Relaxed structures: Pb2SeTe

Biaxial strain was applied to Pb2SeTe in the (001) plane. Positive strain is tensile. The atoms and the rest of the lattice relaxed, so that the only stress is the imposed one.

Pb2SeTe (P4/nmm), relaxed in LDA (VASP):
{"group": "P4/nmm", "origin": 2, "cell": {"a": 4.408, "c": 12.458}, "sites": [["Pb", "2c", 0.25, 0.25, 0.1188], ["Pb", "2c", 0.25, 0.25, 0.635], ["Se", "2c", 0.25, 0.25, 0.8771], ["Te", "2c", 0.25, 0.25, 0.3747]]}

Pb2SeTe (P4/nmm), relaxed in SOGGA (VASP):
{"group": "P4/nmm", "origin": 2, "cell": {"a": 4.421, "c": 12.492}, "sites": [["Pb", "2c", 0.25, 0.25, 0.1193], ["Pb", "2c", 0.25, 0.25, 0.6351], ["Se", "2c", 0.25, 0.25, 0.8772], ["Te", "2c", 0.25, 0.25, 0.3754]]}

Pb2SeTe (P4/nmm), relaxed in r2SCAN+rVV10 (our DFT code):
{"group": "P4/nmm", "origin": 2, "cell": {"a": 4.476, "c": 12.64}, "sites": [["Pb", "2c", 0.25, 0.25, 0.1188], ["Pb", "2c", 0.25, 0.25, 0.6349], ["Se", "2c", 0.25, 0.25, 0.8774], ["Te", "2c", 0.25, 0.25, 0.3746]]}

Pb2SeTe (P4/nmm), relaxed in HISS (our DFT code):
{"group": "P4/nmm", "origin": 2, "cell": {"a": 4.487, "c": 12.63}, "sites": [["Pb", "2c", 0.25, 0.25, 0.1185], ["Pb", "2c", 0.25, 0.25, 0.6345], ["Se", "2c", 0.25, 0.25, 0.8774], ["Te", "2c", 0.25, 0.25, 0.3743]]}

Pb2SeTe (P4/nmm), +0.8% biaxial strain in the (001) plane, relaxed in HSE06 (our DFT code):
{"group": "P4/nmm", "origin": 2, "cell": {"a": 4.532, "c": 12.683}, "sites": [["Pb", "2c", 0.25, 0.25, 0.1185], ["Pb", "2c", 0.25, 0.25, 0.6348], ["Se", "2c", 0.25, 0.25, 0.8775], ["Te", "2c", 0.25, 0.25, 0.3742]]}

Pb2SeTe (P4/nmm), +0.8% biaxial strain in the (001) plane, relaxed in PBEsol (our DFT code):
{"group": "P4/nmm", "origin": 2, "cell": {"a": 4.479, "c": 12.548}, "sites": [["Pb", "2c", 0.25, 0.25, 0.1188], ["Pb", "2c", 0.25, 0.25, 0.6348], ["Se", "2c", 0.25, 0.25, 0.8773], ["Te", "2c", 0.25, 0.25, 0.3747]]}

Pb2SeTe (P4/nmm), +0.8% biaxial strain in the (001) plane, relaxed in r2SCAN (our DFT code):
{"group": "P4/nmm", "origin": 2, "cell": {"a": 4.54, "c": 12.707}, "sites": [["Pb", "2c", 0.25, 0.25, 0.1183], ["Pb", "2c", 0.25, 0.25, 0.635], ["Se", "2c", 0.25, 0.25, 0.8776], ["Te", "2c", 0.25, 0.25, 0.374]]}

Pb2SeTe (P4/nmm), +0.8% biaxial strain in the (001) plane, relaxed in SOGGA (VASP):
{"group": "P4/nmm", "origin": 2, "cell": {"a": 4.456, "c": 12.484}, "sites": [["Pb", "2c", 0.25, 0.25, 0.119], ["Pb", "2c", 0.25, 0.25, 0.6348], ["Se", "2c", 0.25, 0.25, 0.8771], ["Te", "2c", 0.25, 0.25, 0.3751]]}

Pb2SeTe (P4/nmm), +0.8% biaxial strain in the (001) plane, relaxed in r2SCAN+rVV10 (our DFT code):
{"group": "P4/nmm", "origin": 2, "cell": {"a": 4.512, "c": 12.63}, "sites": [["Pb", "2c", 0.25, 0.25, 0.1185], ["Pb", "2c", 0.25, 0.25, 0.6347], ["Se", "2c", 0.25, 0.25, 0.8774], ["Te", "2c", 0.25, 0.25, 0.3744]]}

Pb2SeTe (P4/nmm), +0.8% biaxial strain in the (001) plane, relaxed in HISS (our DFT code):
{"group": "P4/nmm", "origin": 2, "cell": {"a": 4.522, "c": 12.614}, "sites": [["Pb", "2c", 0.25, 0.25, 0.1183], ["Pb", "2c", 0.25, 0.25, 0.6345], ["Se", "2c", 0.25, 0.25, 0.8774], ["Te", "2c", 0.25, 0.25, 0.3741]]}

Pb2SeTe (P4/nmm), +1.6% biaxial strain in the (001) plane, relaxed in HSE06 (our DFT code):
{"group": "P4/nmm", "origin": 2, "cell": {"a": 4.568, "c": 12.67}, "sites": [["Pb", "2c", 0.25, 0.25, 0.1182], ["Pb", "2c", 0.25, 0.25, 0.6347], ["Se", "2c", 0.25, 0.25, 0.8776], ["Te", "2c", 0.25, 0.25, 0.3741]]}

Pb2SeTe (P4/nmm), +1.6% biaxial strain in the (001) plane, relaxed in PBEsol (our DFT code):
{"group": "P4/nmm", "origin": 2, "cell": {"a": 4.515, "c": 12.538}, "sites": [["Pb", "2c", 0.25, 0.25, 0.1185], ["Pb", "2c", 0.25, 0.25, 0.6346], ["Se", "2c", 0.25, 0.25, 0.8773], ["Te", "2c", 0.25, 0.25, 0.3745]]}

Pb2SeTe (P4/nmm), +1.6% biaxial strain in the (001) plane, relaxed in r2SCAN (our DFT code):
{"group": "P4/nmm", "origin": 2, "cell": {"a": 4.576, "c": 12.693}, "sites": [["Pb", "2c", 0.25, 0.25, 0.118], ["Pb", "2c", 0.25, 0.25, 0.6348], ["Se", "2c", 0.25, 0.25, 0.8776], ["Te", "2c", 0.25, 0.25, 0.3738]]}

Pb2SeTe (P4/nmm), +1.6% biaxial strain in the (001) plane, relaxed in SOGGA (VASP):
{"group": "P4/nmm", "origin": 2, "cell": {"a": 4.491, "c": 12.477}, "sites": [["Pb", "2c", 0.25, 0.25, 0.1187], ["Pb", "2c", 0.25, 0.25, 0.6346], ["Se", "2c", 0.25, 0.25, 0.8771], ["Te", "2c", 0.25, 0.25, 0.3749]]}

Pb2SeTe (P4/nmm), +1.6% biaxial strain in the (001) plane, relaxed in r2SCAN+rVV10 (our DFT code):
{"group": "P4/nmm", "origin": 2, "cell": {"a": 4.548, "c": 12.619}, "sites": [["Pb", "2c", 0.25, 0.25, 0.1182], ["Pb", "2c", 0.25, 0.25, 0.6346], ["Se", "2c", 0.25, 0.25, 0.8774], ["Te", "2c", 0.25, 0.25, 0.3742]]}

Pb2SeTe (P4/nmm), +1.6% biaxial strain in the (001) plane, relaxed in HISS (our DFT code):
{"group": "P4/nmm", "origin": 2, "cell": {"a": 4.558, "c": 12.596}, "sites": [["Pb", "2c", 0.25, 0.25, 0.1179], ["Pb", "2c", 0.25, 0.25, 0.6343], ["Se", "2c", 0.25, 0.25, 0.8776], ["Te", "2c", 0.25, 0.25, 0.3741]]}

Pb2SeTe (P4/nmm), +2.4% biaxial strain in the (001) plane, relaxed in HSE06 (our DFT code):
{"group": "P4/nmm", "origin": 2, "cell": {"a": 4.604, "c": 12.657}, "sites": [["Pb", "2c", 0.25, 0.25, 0.1179], ["Pb", "2c", 0.25, 0.25, 0.6346], ["Se", "2c", 0.25, 0.25, 0.8776], ["Te", "2c", 0.25, 0.25, 0.3739]]}

Pb2SeTe (P4/nmm), +2.4% biaxial strain in the (001) plane, relaxed in PBEsol (our DFT code):
{"group": "P4/nmm", "origin": 2, "cell": {"a": 4.55, "c": 12.529}, "sites": [["Pb", "2c", 0.25, 0.25, 0.1183], ["Pb", "2c", 0.25, 0.25, 0.6345], ["Se", "2c", 0.25, 0.25, 0.8773], ["Te", "2c", 0.25, 0.25, 0.3744]]}

Pb2SeTe (P4/nmm), +2.4% biaxial strain in the (001) plane, relaxed in r2SCAN (our DFT code):
{"group": "P4/nmm", "origin": 2, "cell": {"a": 4.612, "c": 12.68}, "sites": [["Pb", "2c", 0.25, 0.25, 0.1177], ["Pb", "2c", 0.25, 0.25, 0.6347], ["Se", "2c", 0.25, 0.25, 0.8777], ["Te", "2c", 0.25, 0.25, 0.3737]]}

Pb2SeTe (P4/nmm), +2.4% biaxial strain in the (001) plane, relaxed in LDA (VASP):
{"group": "P4/nmm", "origin": 2, "cell": {"a": 4.514, "c": 12.43}, "sites": [["Pb", "2c", 0.25, 0.25, 0.1182], ["Pb", "2c", 0.25, 0.25, 0.6345], ["Se", "2c", 0.25, 0.25, 0.8772], ["Te", "2c", 0.25, 0.25, 0.3742]]}

Pb2SeTe (P4/nmm), +2.4% biaxial strain in the (001) plane, relaxed in SOGGA (VASP):
{"group": "P4/nmm", "origin": 2, "cell": {"a": 4.527, "c": 12.469}, "sites": [["Pb", "2c", 0.25, 0.25, 0.1184], ["Pb", "2c", 0.25, 0.25, 0.6344], ["Se", "2c", 0.25, 0.25, 0.8772], ["Te", "2c", 0.25, 0.25, 0.3747]]}

Pb2SeTe (P4/nmm), +2.4% biaxial strain in the (001) plane, relaxed in r2SCAN+rVV10 (our DFT code):
{"group": "P4/nmm", "origin": 2, "cell": {"a": 4.583, "c": 12.608}, "sites": [["Pb", "2c", 0.25, 0.25, 0.118], ["Pb", "2c", 0.25, 0.25, 0.6345], ["Se", "2c", 0.25, 0.25, 0.8775], ["Te", "2c", 0.25, 0.25, 0.374]]}

Pb2SeTe (P4/nmm), +2.4% biaxial strain in the (001) plane, relaxed in HISS (our DFT code):
{"group": "P4/nmm", "origin": 2, "cell": {"a": 4.594, "c": 12.58}, "sites": [["Pb", "2c", 0.25, 0.25, 0.1177], ["Pb", "2c", 0.25, 0.25, 0.6342], ["Se", "2c", 0.25, 0.25, 0.8777], ["Te", "2c", 0.25, 0.25, 0.374]]}

Pb2SeTe (P4/nmm), +2.4% biaxial strain in the (001) plane, other dimensions held, relaxed in HSE06 (our DFT code):
{"group": "P4/nmm", "origin": 2, "cell": {"a": 4.604, "c": 12.696}, "sites": [["Pb", "2c", 0.25, 0.25, 0.1179], ["Pb", "2c", 0.25, 0.25, 0.6347], ["Se", "2c", 0.25, 0.25, 0.8777], ["Te", "2c", 0.25, 0.25, 0.3738]]}

Pb2SeTe (P4/nmm), +2.4% biaxial strain in the (001) plane, other dimensions held, relaxed in PBEsol (our DFT code):
{"group": "P4/nmm", "origin": 2, "cell": {"a": 4.55, "c": 12.556}, "sites": [["Pb", "2c", 0.25, 0.25, 0.1183], ["Pb", "2c", 0.25, 0.25, 0.6346], ["Se", "2c", 0.25, 0.25, 0.8773], ["Te", "2c", 0.25, 0.25, 0.3743]]}

Pb2SeTe (P4/nmm), +2.4% biaxial strain in the (001) plane, other dimensions held, relaxed in r2SCAN (our DFT code):
{"group": "P4/nmm", "origin": 2, "cell": {"a": 4.612, "c": 12.721}, "sites": [["Pb", "2c", 0.25, 0.25, 0.1177], ["Pb", "2c", 0.25, 0.25, 0.6349], ["Se", "2c", 0.25, 0.25, 0.8777], ["Te", "2c", 0.25, 0.25, 0.3736]]}

Pb2SeTe (P4/nmm), +2.4% biaxial strain in the (001) plane, other dimensions held, relaxed in SOGGA (VASP):
{"group": "P4/nmm", "origin": 2, "cell": {"a": 4.527, "c": 12.492}, "sites": [["Pb", "2c", 0.25, 0.25, 0.1184], ["Pb", "2c", 0.25, 0.25, 0.6345], ["Se", "2c", 0.25, 0.25, 0.8772], ["Te", "2c", 0.25, 0.25, 0.3747]]}

Pb2SeTe (P4/nmm), +2.4% biaxial strain in the (001) plane, other dimensions held, relaxed in r2SCAN+rVV10 (our DFT code):
{"group": "P4/nmm", "origin": 2, "cell": {"a": 4.583, "c": 12.64}, "sites": [["Pb", "2c", 0.25, 0.25, 0.118], ["Pb", "2c", 0.25, 0.25, 0.6346], ["Se", "2c", 0.25, 0.25, 0.8775], ["Te", "2c", 0.25, 0.25, 0.374]]}

Pb2SeTe (P4/nmm), +2.4% biaxial strain in the (001) plane, other dimensions held, relaxed in HISS (our DFT code):
{"group": "P4/nmm", "origin": 2, "cell": {"a": 4.594, "c": 12.631}, "sites": [["Pb", "2c", 0.25, 0.25, 0.1177], ["Pb", "2c", 0.25, 0.25, 0.6345], ["Se", "2c", 0.25, 0.25, 0.8776], ["Te", "2c", 0.25, 0.25, 0.3738]]}
